Relaxed structures: TaCoAl2

Films of TaCoAl2 with (110) faces were cut to different thicknesses. Each has the bulk's composition, and bare surfaces. Indices refer to the conventional cell of the ordered crystal (P4/mmm). The in-plane lattice was held at the bulk's, and all atoms relaxed.

The (110) surface of TaCoAl2 (P4/mmm), 6.0 Å film, spin-polarized, relaxed in r2SCAN:
12
Lattice="6.8504 0 0 0 4.0171 0 0 0 17.0066" pbc="T T F"
Al 2.012 0 6.468
Al 4.838 0 6.468
Co 3.425 2.009 6.466
Ta 0 2.009 6.571
Ta 0 0 8.503
Co 3.425 0 8.503
Al 2.066 2.009 8.503
Al 4.785 2.009 8.503
Ta 0 2.009 10.436
Al 2.012 0 10.539
Al 4.838 0 10.539
Co 3.425 2.009 10.541

The (110) surface of TaCoAl2 (P4/mmm), 6.0 Å film, spin-polarized, relaxed in PBEsol:
12
Lattice="6.8391 0 0 0 4.0068 0 0 0 17.0066" pbc="T T F"
Al 2.026 0 6.446
Al 4.813 0 6.446
Co 3.42 2.003 6.543
Ta 0 2.003 6.596
Ta 0 0 8.503
Co 3.42 0 8.503
Al 2.046 2.003 8.503
Al 4.793 2.003 8.503
Ta 0 2.003 10.41
Co 3.42 2.003 10.464
Al 2.026 0 10.56
Al 4.813 0 10.56

The (110) surface of TaCoAl2 (P4/mmm), 8.0 Å film, spin-polarized, relaxed in r2SCAN:
16
Lattice="6.8504 0 0 0 4.0171 0 0 0 19.01" pbc="T T F"
Co 3.425 2.009 6.447
Al 2.026 0 6.453
Al 4.824 0 6.453
Ta 0 2.009 6.568
Ta 0 0 8.448
Co 3.425 0 8.517
Al 2.058 2.009 8.47
Al 4.793 2.009 8.47
Al 2.058 0 10.54
Al 4.793 0 10.54
Co 3.425 2.009 10.493
Ta 0 2.009 10.562
Ta 0 0 12.442
Co 3.425 0 12.563
Al 2.026 2.009 12.557
Al 4.824 2.009 12.557

The (110) surface of TaCoAl2 (P4/mmm), 8.0 Å film, spin-polarized, relaxed in PBEsol:
16
Lattice="6.8391 0 0 0 4.0068 0 0 0 19.01" pbc="T T F"
Al 2.038 0 6.439
Al 4.801 0 6.439
Co 3.42 2.003 6.531
Ta 0 2.003 6.596
Ta 0 0 8.459
Co 3.42 0 8.523
Al 2.042 2.003 8.485
Al 4.797 2.003 8.485
Al 2.042 0 10.525
Al 4.797 0 10.525
Co 3.42 2.003 10.487
Ta 0 2.003 10.551
Ta 0 0 12.414
Co 3.42 0 12.479
Al 2.038 2.003 12.571
Al 4.801 2.003 12.571

The (110) surface of TaCoAl2 (P4/mmm), 10.0 Å film, spin-polarized, relaxed in r2SCAN:
20
Lattice="6.8504 0 0 0 4.0171 0 0 0 21.0133" pbc="T T F"
Al 2.016 0 6.453
Al 4.834 0 6.453
Co 3.425 2.009 6.453
Ta 0 2.009 6.56
Ta 0 0 8.472
Co 3.425 0 8.515
Al 2.051 2.009 8.468
Al 4.8 2.009 8.468
Al 2.038 0 10.507
Al 4.812 0 10.507
Ta 0 2.009 10.507
Co 3.425 2.009 10.507
Ta 0 0 12.541
Co 3.425 0 12.498
Al 2.051 2.009 12.545
Al 4.8 2.009 12.545
Ta 0 2.009 14.453
Al 2.016 0 14.56
Al 4.834 0 14.56
Co 3.425 2.009 14.56

The (110) surface of TaCoAl2 (P4/mmm), 10.0 Å film, spin-polarized, relaxed in PBEsol:
20
Lattice="6.8391 0 0 0 4.0068 0 0 0 21.0133" pbc="T T F"
Al 2.035 0 6.442
Al 4.805 0 6.442
Co 3.42 2.003 6.545
Ta 0 2.003 6.593
Ta 0 0 8.477
Co 3.42 0 8.531
Al 2.036 2.003 8.486
Al 4.804 2.003 8.486
Al 2.023 0 10.507
Al 4.816 0 10.507
Ta 0 2.003 10.507
Co 3.42 2.003 10.507
Ta 0 0 12.536
Co 3.42 0 12.482
Al 2.036 2.003 12.527
Al 4.804 2.003 12.527
Ta 0 2.003 14.42
Co 3.42 2.003 14.469
Al 2.035 0 14.571
Al 4.805 0 14.571

The (110) surface of TaCoAl2 (P4/mmm), 12.0 Å film, spin-polarized, relaxed in r2SCAN:
24
Lattice="6.8504 0 0 0 4.0171 0 0 0 23.0166" pbc="T T F"
Al 2.02 0 6.432
Al 4.831 0 6.432
Co 3.425 2.009 6.429
Ta 0 2.009 6.557
Ta 0 0 8.453
Co 3.425 0 8.496
Al 2.055 2.009 8.455
Al 4.795 2.009 8.455
Al 2.047 0 10.5
Al 4.803 0 10.5
Ta 0 2.009 10.526
Co 3.425 2.009 10.495
Ta 0 0 12.491
Co 3.425 0 12.521
Al 2.047 2.009 12.516
Al 4.803 2.009 12.516
Co 3.425 2.009 14.52
Al 2.055 0 14.562
Al 4.795 0 14.562
Ta 0 2.009 14.563
Ta 0 0 16.46
Co 3.425 0 16.588
Al 2.02 2.009 16.585
Al 4.831 2.009 16.585

The (110) surface of TaCoAl2 (P4/mmm), 12.0 Å film, spin-polarized, relaxed in PBEsol:
24
Lattice="6.8391 0 0 0 4.0068 0 0 0 23.0166" pbc="T T F"
Al 2.035 0 6.437
Al 4.805 0 6.437
Co 3.42 2.003 6.545
Ta 0 2.003 6.59
Ta 0 0 8.47
Co 3.42 0 8.531
Al 2.036 2.003 8.486
Al 4.804 2.003 8.486
Al 2.023 0 10.504
Al 4.816 0 10.504
Ta 0 2.003 10.525
Co 3.42 2.003 10.515
Ta 0 0 12.491
Co 3.42 0 12.502
Al 2.023 2.003 12.513
Al 4.816 2.003 12.513
Al 2.036 0 14.531
Al 4.804 0 14.531
Ta 0 2.003 14.547
Co 3.42 2.003 14.485
Ta 0 0 16.426
Co 3.42 0 16.472
Al 2.035 2.003 16.579
Al 4.805 2.003 16.579
